Relaxed structures: Ge6SSe2Te3

Hydrostatic pressure was applied to Ge6SSe2Te3. The atoms and the lattice relaxed at each pressure.

Ge6SSe2Te3 (C2/m), at 1.5 GPa, relaxed in PBE (VASP):
{"group": "C2/m", "cell": {"a": 7.054, "b": 12.214, "c": 7.023, "beta": 109.54}, "sites": [["Ge", "4i", 0.2494, 0.5, 0.2679], ["Ge", "8j", 0.2393, 0.3369, 0.7289], ["S", "2d", 0, 0.5, 0.5], ["Se", "4h", 0, 0.1666, 0.5], ["Te", "2a", 0, 0, 0], ["Te", "4g", 0, 0.3309, 0]]}

Ge6SSe2Te3 (C2/m), at 3 GPa, relaxed in PBE (VASP):
{"group": "C2/m", "cell": {"a": 7.0, "b": 12.12, "c": 6.965, "beta": 109.56}, "sites": [["Ge", "4i", 0.2493, 0.5, 0.2679], ["Ge", "8j", 0.2392, 0.337, 0.7285], ["S", "2d", 0, 0.5, 0.5], ["Se", "4h", 0, 0.1665, 0.5], ["Te", "2a", 0, 0, 0], ["Te", "4g", 0, 0.3307, 0]]}

Ge6SSe2Te3 (C2/m), at 6 GPa, relaxed in PBE (VASP):
{"group": "C2/m", "cell": {"a": 6.907, "b": 11.958, "c": 6.863, "beta": 109.58}, "sites": [["Ge", "4i", 0.2492, 0.5, 0.2679], ["Ge", "8j", 0.2387, 0.3371, 0.7278], ["S", "2d", 0, 0.5, 0.5], ["Se", "4h", 0, 0.1664, 0.5], ["Te", "2a", 0, 0, 0], ["Te", "4g", 0, 0.3304, 0]]}
